Relaxed structures: UBiTe

Biaxial strain was applied to UBiTe in the (001) plane. Positive strain is tensile. Indices refer to the conventional cell of the ordered crystal (P4/nmm). The atoms and the rest of the lattice relaxed, so that the only stress is the imposed one.

UBiTe (P4/nmm), spin-polarized, relaxed in rVV10 (our DFT code):
{"group": "P4/nmm", "origin": 2, "cell": {"a": 4.488, "c": 9.367}, "sites": [["Bi", "2a", 0.25, 0.75, 0], ["Te", "2c", 0.25, 0.25, 0.3696], ["U", "2c", 0.25, 0.25, 0.7193]]}

UBiTe (P4/nmm), +1% biaxial strain in the (001) plane, spin-polarized, relaxed in PBEsol (VASP):
{"group": "P4/nmm", "origin": 2, "cell": {"a": 4.387, "c": 8.882}, "sites": [["Bi", "2a", 0.25, 0.75, 0], ["Te", "2c", 0.25, 0.25, 0.362], ["U", "2c", 0.25, 0.25, 0.7138]]}

UBiTe (P4/nmm), +1% biaxial strain in the (001) plane, spin-polarized, relaxed in rVV10 (our DFT code):
{"group": "P4/nmm", "origin": 2, "cell": {"a": 4.533, "c": 9.319}, "sites": [["Bi", "2a", 0.25, 0.75, 0], ["Te", "2c", 0.25, 0.25, 0.3687], ["U", "2c", 0.25, 0.25, 0.7185]]}

UBiTe (P4/nmm), +1% biaxial strain in the (001) plane, spin-polarized, relaxed in r2SCAN (our DFT code):
{"group": "P4/nmm", "origin": 2, "cell": {"a": 4.497, "c": 9.374}, "sites": [["Bi", "2a", 0.25, 0.75, 0], ["Te", "2c", 0.25, 0.25, 0.3705], ["U", "2c", 0.25, 0.25, 0.7183]]}

UBiTe (P4/nmm), +2% biaxial strain in the (001) plane, spin-polarized, relaxed in PBEsol (VASP):
{"group": "P4/nmm", "origin": 2, "cell": {"a": 4.43, "c": 8.84}, "sites": [["Bi", "2a", 0.25, 0.75, 0], ["Te", "2c", 0.25, 0.25, 0.3611], ["U", "2c", 0.25, 0.25, 0.7135]]}

UBiTe (P4/nmm), +2% biaxial strain in the (001) plane, spin-polarized, relaxed in rVV10 (our DFT code):
{"group": "P4/nmm", "origin": 2, "cell": {"a": 4.578, "c": 9.273}, "sites": [["Bi", "2a", 0.25, 0.75, 0], ["Te", "2c", 0.25, 0.25, 0.3678], ["U", "2c", 0.25, 0.25, 0.7178]]}

UBiTe (P4/nmm), +2% biaxial strain in the (001) plane, spin-polarized, relaxed in r2SCAN (our DFT code):
{"group": "P4/nmm", "origin": 2, "cell": {"a": 4.542, "c": 9.325}, "sites": [["Bi", "2a", 0.25, 0.75, 0], ["Te", "2c", 0.25, 0.25, 0.3696], ["U", "2c", 0.25, 0.25, 0.7177]]}

UBiTe (P4/nmm), +3% biaxial strain in the (001) plane, spin-polarized, relaxed in PBEsol (VASP):
{"group": "P4/nmm", "origin": 2, "cell": {"a": 4.474, "c": 8.798}, "sites": [["Bi", "2a", 0.25, 0.75, 0], ["Te", "2c", 0.25, 0.25, 0.3603], ["U", "2c", 0.25, 0.25, 0.7135]]}

UBiTe (P4/nmm), +3% biaxial strain in the (001) plane, spin-polarized, relaxed in rVV10 (our DFT code):
{"group": "P4/nmm", "origin": 2, "cell": {"a": 4.623, "c": 9.227}, "sites": [["Bi", "2a", 0.25, 0.75, 0], ["Te", "2c", 0.25, 0.25, 0.367], ["U", "2c", 0.25, 0.25, 0.7172]]}

UBiTe (P4/nmm), +3% biaxial strain in the (001) plane, spin-polarized, relaxed in r2SCAN (our DFT code):
{"group": "P4/nmm", "origin": 2, "cell": {"a": 4.586, "c": 9.277}, "sites": [["Bi", "2a", 0.25, 0.75, 0], ["Te", "2c", 0.25, 0.25, 0.3687], ["U", "2c", 0.25, 0.25, 0.7171]]}

UBiTe (P4/nmm), +3% biaxial strain in the (001) plane, other dimensions held, spin-polarized, relaxed in PBEsol (VASP):
{"group": "P4/nmm", "origin": 2, "cell": {"a": 4.474, "c": 8.924}, "sites": [["Bi", "2a", 0.25, 0.75, 0], ["Te", "2c", 0.25, 0.25, 0.3623], ["U", "2c", 0.25, 0.25, 0.7143]]}

UBiTe (P4/nmm), +3% biaxial strain in the (001) plane, other dimensions held, spin-polarized, relaxed in rVV10 (our DFT code):
{"group": "P4/nmm", "origin": 2, "cell": {"a": 4.623, "c": 9.367}, "sites": [["Bi", "2a", 0.25, 0.75, 0], ["Te", "2c", 0.25, 0.25, 0.3686], ["U", "2c", 0.25, 0.25, 0.7177]]}

UBiTe (P4/nmm), +3% biaxial strain in the (001) plane, other dimensions held, spin-polarized, relaxed in r2SCAN (our DFT code):
{"group": "P4/nmm", "origin": 2, "cell": {"a": 4.586, "c": 9.426}, "sites": [["Bi", "2a", 0.25, 0.75, 0], ["Te", "2c", 0.25, 0.25, 0.3702], ["U", "2c", 0.25, 0.25, 0.7171]]}
